Relaxed structures: HfSnS3Se

In HfSnS3Se, one S atom in 12 (site 2 of 3) was replaced by Cl or As. All runs used one cell of 24 atoms, in which the atoms and the lattice relaxed.

HfSnS3Se (P3m1), relaxed in PBE+D3(BJ) (VASP):
{"group": "P3m1", "cell": {"a": 3.671, "c": 11.754}, "sites": [["Hf", "1a", 0, 0, 0.4967], ["S", "1b", "1/3", "2/3", 0.3761], ["S", "1c", "2/3", "1/3", 0.1337], ["S", "1c", "2/3", "1/3", 0.618], ["Se", "1b", "1/3", "2/3", 0.868], ["Sn", "1a", 0, 0, 0.0075]]}

Cl substituting for S (site 2 of 3) in HfSnS3Se (P3m1), 1 in 12, relaxed in PBE+D3(BJ) (VASP):
{"group": "P3m1", "cell": {"a": 7.322, "c": 11.786}, "sites": [["Cl", "1a", 0, 0, 0.6288], ["Hf", "1b", "1/3", "2/3", 0.5023], ["Hf", "3d", 0.345, 0.1725, 0.4993], ["S", "1c", "2/3", "1/3", 0.3749], ["S", "1c", "2/3", "1/3", 0.8674], ["S", "3d", 0.1647, 0.3294, 0.3825], ["S", "3d", 0.1667, 0.3333, 0.8673], ["S", "3d", 0.5012, 0.0023, 0.6237], ["Se", "1a", 0, 0, 0.1333], ["Se", "3d", 0.0006, 0.5003, 0.1333], ["Sn", "1b", "1/3", "2/3", 0.9935], ["Sn", "3d", 0.3334, 0.1667, 0.9939]]}

As substituting for S (site 2 of 3) in HfSnS3Se (P3m1), 1 in 12, relaxed in PBE+D3(BJ) (VASP):
{"group": "P3m1", "cell": {"a": 7.362, "c": 11.495}, "sites": [["As", "1a", 0, 0, 0.6456], ["Hf", "1b", "1/3", "2/3", 0.5043], ["Hf", "3d", 0.3344, 0.1672, 0.5036], ["S", "1c", "2/3", "1/3", 0.3796], ["S", "1c", "2/3", "1/3", 0.8622], ["S", "3d", 0.0013, 0.5007, 0.6265], ["S", "3d", 0.1663, 0.3326, 0.861], ["S", "3d", 0.1664, 0.3328, 0.3804], ["Se", "1a", 0, 0, 0.1322], ["Se", "3d", 0.5003, 0.0005, 0.1332], ["Sn", "1b", "1/3", "2/3", 0.9908], ["Sn", "3d", 0.3333, 0.1666, 0.9904]]}
